Relaxed structures: Rb4TiPtF12

In Rb4TiPtF12, every F atom was replaced by H, Cl or Br. Each began in the structure of Rb4TiPtF12, and the atoms and the lattice relaxed within its symmetry.

Rb4TiPtF12 (P-3m1), relaxed in PBEsol (GPAW):
{"group": "P-3m1", "cell": {"a": 5.911, "c": 9.569}, "sites": [["F", "6i", 0.1525, 0.3049, 0.6096], ["F", "6i", 0.1595, 0.319, 0.1102], ["Pt", "1a", 0, 0, 0], ["Rb", "2d", "1/3", "2/3", 0.3547], ["Rb", "2d", "1/3", "2/3", 0.8538], ["Ti", "1b", 0, 0, 0.5]]}
